Relaxed structures: Sc3AuGa2

Films of Sc3AuGa2 with (110) faces were cut to different thicknesses. Each has the bulk's composition, and bare surfaces. The in-plane lattice was held at the bulk's, and all atoms relaxed.

Sc3AuGa2 (P4/mmm), relaxed in PBEsol (GPAW):
{"group": "P4/mmm", "cell": {"a": 3.349, "c": 9.873}, "sites": [["Au", "1d", 0.5, 0.5, 0.5], ["Ga", "2h", 0.5, 0.5, 0.1645], ["Sc", "1a", 0, 0, 0], ["Sc", "2g", 0, 0, 0.3307]]}

Sc3AuGa2 (P4/mmm), relaxed in SOGGA (VASP):
{"group": "P4/mmm", "cell": {"a": 3.339, "c": 9.855}, "sites": [["Au", "1d", 0.5, 0.5, 0.5], ["Ga", "2h", 0.5, 0.5, 0.1647], ["Sc", "1a", 0, 0, 0], ["Sc", "2g", 0, 0, 0.3307]]}

The (110) surface of Sc3AuGa2 (P4/mmm), 4.8 Å film, relaxed in r2SCAN (VASP):
12
Lattice="9.9855 0 0 0 4.7774 0 0 0 15.3835" pbc="T T F"
Ga 1.55 0 6.374
Ga 8.435 0 6.374
Sc 0 2.389 6.372
Sc 3.204 2.389 6.531
Sc 6.781 2.389 6.531
Au 4.993 0 6.765
Au 4.993 2.389 8.618
Sc 3.204 0 8.853
Sc 6.781 0 8.853
Sc 0 0 9.012
Ga 1.55 2.389 9.009
Ga 8.435 2.389 9.009

The (110) surface of Sc3AuGa2 (P4/mmm), 4.8 Å film, relaxed in PBEsol (GPAW):
12
Lattice="9.873 0 0 0 4.7368 0 0 0 15.3835" pbc="T T F"
Sc 0 2.368 6.344
Ga 1.528 0 6.448
Ga 8.345 0 6.448
Sc 3.191 2.368 6.53
Sc 6.682 2.368 6.53
Au 4.937 0 6.759
Au 4.937 2.368 8.624
Sc 3.191 0 8.854
Sc 6.682 0 8.854
Ga 1.528 2.368 8.935
Ga 8.345 2.368 8.935
Sc 0 0 9.039

The (110) surface of Sc3AuGa2 (P4/mmm), 4.8 Å film, relaxed in SOGGA (VASP):
12
Lattice="9.8558 0 0 0 4.7214 0 0 0 15.3835" pbc="T T F"
Sc 0 2.361 6.33
Ga 1.524 0 6.482
Ga 8.332 0 6.482
Sc 3.191 2.361 6.519
Sc 6.665 2.361 6.519
Au 4.928 0 6.782
Au 4.928 2.361 8.602
Sc 3.191 0 8.864
Sc 6.665 0 8.864
Ga 1.524 2.361 8.901
Ga 8.332 2.361 8.901
Sc 0 0 9.054

The (110) surface of Sc3AuGa2 (P4/mmm), 7.2 Å film, relaxed in r2SCAN (VASP):
18
Lattice="9.9855 0 0 0 4.7774 0 0 0 17.7671" pbc="T T F"
Ga 1.591 0 6.309
Ga 8.394 0 6.309
Sc 0 2.389 6.43
Sc 3.276 2.389 6.516
Sc 6.71 2.389 6.516
Au 4.993 0 6.731
Sc 0 0 8.884
Sc 3.272 0 8.884
Sc 6.714 0 8.884
Ga 1.614 2.389 8.884
Au 4.993 2.389 8.884
Ga 8.372 2.389 8.884
Au 4.993 0 11.036
Sc 0 2.389 11.337
Sc 3.276 2.389 11.251
Sc 6.71 2.389 11.251
Ga 1.591 0 11.458
Ga 8.394 0 11.458

The (110) surface of Sc3AuGa2 (P4/mmm), 7.2 Å film, relaxed in PBEsol (GPAW):
18
Lattice="9.873 0 0 0 4.7368 0 0 0 17.7671" pbc="T T F"
Ga 1.577 0 6.352
Ga 8.296 0 6.352
Sc 0 2.368 6.493
Sc 3.256 2.368 6.518
Sc 6.617 2.368 6.518
Au 4.937 0 6.736
Sc 0 0 8.884
Sc 3.238 0 8.884
Sc 6.635 0 8.884
Ga 1.622 2.368 8.884
Au 4.937 2.368 8.884
Ga 8.251 2.368 8.884
Au 4.937 0 11.031
Sc 3.256 2.368 11.249
Sc 6.617 2.368 11.249
Sc 0 2.368 11.274
Ga 1.577 0 11.415
Ga 8.296 0 11.415

The (110) surface of Sc3AuGa2 (P4/mmm), 7.2 Å film, relaxed in SOGGA (VASP):
18
Lattice="9.8558 0 0 0 4.7214 0 0 0 17.7671" pbc="T T F"
Ga 1.576 0 6.373
Ga 8.28 0 6.373
Sc 0 2.361 6.496
Sc 3.254 2.361 6.519
Sc 6.602 2.361 6.519
Au 4.928 0 6.755
Sc 0 0 8.884
Sc 3.228 0 8.884
Sc 6.627 0 8.884
Ga 1.622 2.361 8.884
Au 4.928 2.361 8.884
Ga 8.233 2.361 8.884
Au 4.928 0 11.012
Sc 3.254 2.361 11.248
Sc 6.602 2.361 11.248
Sc 0 2.361 11.271
Ga 1.576 0 11.394
Ga 8.28 0 11.394
